Crystal record: ZrTiTa3Si4 (P21)

ZrTiTa3Si4 was built from Hf2Ta3Si4 (P21/c) by replacing Hf by Ti, then replacing 50% of the Ti by Zr in an ordered pattern.

How was it computed?
Structure relaxed by r2SCAN in our DFT code. Relaxed separately: the hybrid HSE06 (our DFT code), the machine-learned potential MACE-MPA-0 and the hybrid HSE12s (our DFT code).

Computing times, on virtual CPUs of a shared AMD EPYC server
Method | k-points | One run
r2SCAN (our DFT code) | 5×5×5 | 3.7 min on 1 CPU
r2SCAN (VASP) | 5×5×5 | not given
rMS-RPBEl (VASP) | 5×5×5 | not given
r2SCAN+SOC (our DFT code) | 5×5×5 | 5 min on 4 CPUs
HSE06 (our DFT code) | 5×5×5 | 3.7 min on 12 CPUs
HSE12s (our DFT code) | 5×5×5 | 3.2 min on 12 CPUs
MACE-MPA-0 | n/a | under 1 s on 1 CPU
One run is the wall time to compute the 18-atom cell from scratch, at fixed geometry with those k-points, plus any analysis of its bands, orbitals and charges, which differs between methods.

HSE06 tends to make a metal's bands too wide and its moments too large, so a GGA is often nearer to measurement. HSE12s tends to make a metal's bands too wide and its moments too large, so a GGA is often nearer to measurement. HSE12s is a refit of the screened hybrid HSE06, with more exact exchange of half the range. The density of states is a broadened average over interpolated bands, and can be 20% or more from the value at the Fermi level itself.

Where are the atoms?
The crystal is monoclinic, P21 (No. 4), with a = 6.628 Å, b = 6.800 Å, c = 6.793 Å, β = 109.2°. Its sites are Si 2a (0.882, 0.373, 0.013), 2a (0.378, 0.126, 0.017), 2a (0.101, 0.468, 0.576), 2a (0.609, 0.031, 0.576); Zr 2a (0.690, 0.332, 0.315); Ti 2a (0.189, 0.173, 0.310); Ta 2a (0.250, 0.500, 0.000), 2a (0.494, 0.320, 0.750), 2a (0.003, 0.678, 0.248).

What does the calculation predict?
Method | Formation energy (eV/atom) | Volume per atom (Å³) | Bulk modulus (GPa) | Density of states within 0.4 eV of E_F (states/eV per atom)
r2SCAN | −0.775 | 16.06 | n/a | 0.37
HSE06 | −0.831 | 15.97 | n/a | 0.30
MACE-MPA-0 | −0.725 | 16.35 | 191 | n/a
HSE12s | n/a | 15.92 | n/a | 0.30

It has no band gap in r2SCAN, and the states at the Fermi level are mainly Ta d and Ti d. It has none in HSE06 or HSE12s either.

What is known of its stability?
At 0 K, MACE-MPA-0 finds no imaginary vibration at the zone centre. Its r2SCAN energy of mixing from Ti2Ta3Si4 and Zr2Ta3Si4 in the P21/c structure is +5 meV/atom.